Relaxed structures: SrPtZn

Films of SrPtZn with (11-20) faces were cut to different thicknesses. Each has the bulk's composition, and bare surfaces. The in-plane lattice was held at the bulk's, and all atoms relaxed.

SrPtZn (P63/mmc), relaxed in AM05 (SIESTA):
{"group": "P6_3/mmc", "cell": {"a": 4.384, "c": 8.261}, "sites": [["Pt", "2c", "1/3", "2/3", 0.25], ["Sr", "2a", 0, 0, 0], ["Zn", "2d", "1/3", "2/3", 0.75]]}

The (11-20) surface of SrPtZn (P63/mmc), 4.3 Å film, relaxed in r2SCAN (VASP):
12
Lattice="8.6543 0 0 0 7.5352 0 0 0 15.1734" pbc="T T F"
Zn 2.164 0.001 6.009
Zn 6.491 7.534 6.009
Sr 0 3.768 6.574
Sr 4.327 3.768 6.574
Pt 2.164 1.884 7.588
Pt 6.491 1.883 7.585
Pt 2.164 5.652 7.585
Pt 6.491 5.651 7.588
Sr 0 0 8.599
Sr 4.327 0 8.599
Zn 2.164 3.769 9.164
Zn 6.491 3.766 9.164

The (11-20) surface of SrPtZn (P63/mmc), 4.3 Å film, relaxed in PBEsol (Quantum ESPRESSO):
12
Lattice="8.3867 0 0 0 7.5042 0 0 0 15.1734" pbc="T T F"
Zn 2.097 0.01 6.008
Zn 6.29 7.494 6.008
Sr 0 3.752 6.572
Sr 4.193 3.752 6.572
Pt 2.097 1.881 7.594
Pt 6.29 1.871 7.58
Pt 2.097 5.633 7.58
Pt 6.29 5.623 7.594
Sr 0 0 8.601
Sr 4.193 0 8.601
Zn 6.29 3.742 9.165
Zn 2.097 3.762 9.165

The (11-20) surface of SrPtZn (P63/mmc), 4.3 Å film, relaxed in AM05 (SIESTA):
12
Lattice="8.261 0 0 0 7.5933 0 0 0 15.1734" pbc="T T F"
Zn 2.065 0.004 6.019
Zn 6.196 7.589 6.019
Sr 0 3.797 6.549
Sr 4.13 3.797 6.549
Pt 2.065 1.9 7.59
Pt 6.196 1.897 7.583
Pt 2.065 5.696 7.583
Pt 6.196 5.694 7.59
Sr 0 0 8.625
Sr 4.13 0 8.625
Zn 2.065 3.801 9.155
Zn 6.196 3.793 9.155

The (11-20) surface of SrPtZn (P63/mmc), 6.5 Å film, relaxed in r2SCAN (VASP):
18
Lattice="8.6543 0 0 0 7.5352 0 0 0 17.3469" pbc="T T F"
Zn 2.164 1.117 6.547
Zn 6.491 6.418 6.547
Pt 6.491 1.343 6.596
Sr 0 3.768 6.569
Sr 4.327 3.768 6.569
Pt 2.164 6.192 6.596
Sr 0 0 8.673
Sr 4.327 0 8.673
Pt 2.164 2.462 8.673
Zn 6.491 2.575 8.673
Zn 2.164 4.96 8.673
Pt 6.491 5.073 8.673
Zn 2.164 1.117 10.8
Pt 6.491 1.343 10.751
Sr 0 3.768 10.778
Sr 4.327 3.768 10.778
Pt 2.164 6.192 10.751
Zn 6.491 6.418 10.8

The (11-20) surface of SrPtZn (P63/mmc), 6.5 Å film, relaxed in PBEsol (Quantum ESPRESSO):
18
Lattice="8.3867 0 0 0 7.5042 0 0 0 17.3469" pbc="T T F"
Zn 2.097 1.109 6.539
Zn 6.29 6.396 6.539
Pt 6.29 1.342 6.597
Sr 0 3.752 6.585
Sr 4.193 3.752 6.585
Pt 2.097 6.162 6.597
Sr 0 0 8.673
Sr 4.193 0 8.673
Pt 2.097 2.453 8.673
Zn 6.29 2.56 8.673
Zn 2.097 4.945 8.673
Pt 6.29 5.051 8.673
Pt 6.29 1.342 10.75
Pt 2.097 6.162 10.75
Zn 2.097 1.109 10.808
Sr 0 3.752 10.762
Sr 4.193 3.752 10.762
Zn 6.29 6.396 10.808

The (11-20) surface of SrPtZn (P63/mmc), 6.5 Å film, relaxed in AM05 (SIESTA):
18
Lattice="8.261 0 0 0 7.5933 0 0 0 17.3469" pbc="T T F"
Zn 2.065 1.128 6.528
Zn 6.196 6.465 6.528
Pt 6.196 1.335 6.576
Sr 0 3.797 6.601
Sr 4.13 3.797 6.601
Pt 2.065 6.258 6.576
Sr 0 0 8.673
Sr 4.13 0 8.673
Pt 2.065 2.523 8.673
Zn 6.196 2.552 8.673
Zn 2.065 5.041 8.673
Pt 6.196 5.07 8.673
Sr 0 3.797 10.746
Sr 4.13 3.797 10.746
Zn 2.065 1.128 10.819
Pt 6.196 1.335 10.771
Pt 2.065 6.258 10.771
Zn 6.196 6.465 10.819

The (11-20) surface of SrPtZn (P63/mmc), 8.7 Å film, relaxed in r2SCAN (VASP):
24
Lattice="8.6543 0 0 0 7.5352 0 0 0 19.5203" pbc="T T F"
Zn 2.164 1.064 6.402
Zn 6.491 6.471 6.402
Sr 0 3.768 6.596
Sr 4.327 3.768 6.596
Pt 6.491 1.401 6.691
Pt 2.164 6.134 6.691
Pt 2.164 2.498 8.477
Pt 6.491 5.037 8.477
Sr 0 0 8.555
Sr 4.327 0 8.555
Zn 6.491 2.53 8.873
Zn 2.164 5.005 8.873
Zn 2.164 1.237 10.647
Zn 6.491 6.298 10.647
Pt 6.491 1.269 11.044
Sr 0 3.768 10.966
Sr 4.327 3.768 10.966
Pt 2.164 6.266 11.044
Pt 2.164 2.367 12.83
Pt 6.491 5.168 12.83
Sr 0 0 12.925
Sr 4.327 0 12.925
Zn 6.491 2.704 13.118
Zn 2.164 4.832 13.118

The (11-20) surface of SrPtZn (P63/mmc), 8.7 Å film, relaxed in PBEsol (Quantum ESPRESSO):
24
Lattice="8.3867 0 0 0 7.5042 0 0 0 19.5203" pbc="T T F"
Zn 2.097 1.054 6.405
Zn 6.29 6.45 6.405
Sr 0 3.752 6.606
Sr 4.193 3.752 6.606
Pt 6.29 1.401 6.691
Pt 2.097 6.103 6.691
Pt 2.097 2.484 8.482
Pt 6.29 5.02 8.482
Sr 0 0 8.563
Sr 4.193 0 8.563
Zn 6.29 2.522 8.869
Zn 2.097 4.982 8.869
Zn 2.097 1.23 10.651
Zn 6.29 6.274 10.651
Pt 6.29 1.268 11.038
Sr 0 3.752 10.957
Sr 4.193 3.752 10.957
Pt 2.097 6.236 11.038
Pt 2.097 2.351 12.83
Pt 6.29 5.153 12.83
Sr 0 0 12.914
Sr 4.193 0 12.914
Zn 6.29 2.698 13.115
Zn 2.097 4.806 13.115

The (11-20) surface of SrPtZn (P63/mmc), 8.7 Å film, relaxed in AM05 (SIESTA):
24
Lattice="8.261 0 0 0 7.5933 0 0 0 19.5203" pbc="T T F"
Zn 2.065 1.088 6.422
Zn 6.196 6.505 6.422
Pt 6.196 1.388 6.645
Sr 0 3.797 6.602
Sr 4.13 3.797 6.602
Pt 2.065 6.205 6.645
Pt 2.065 2.531 8.517
Pt 6.196 5.062 8.517
Sr 0 0 8.602
Sr 4.13 0 8.602
Zn 6.196 2.533 8.822
Zn 2.065 5.061 8.822
Zn 2.065 1.264 10.698
Zn 6.196 6.329 10.698
Sr 0 3.797 10.918
Sr 4.13 3.797 10.918
Pt 6.196 1.265 11.003
Pt 2.065 6.328 11.003
Sr 0 0 12.918
Sr 4.13 0 12.918
Pt 2.065 2.408 12.876
Pt 6.196 5.185 12.876
Zn 6.196 2.709 13.098
Zn 2.065 4.885 13.098
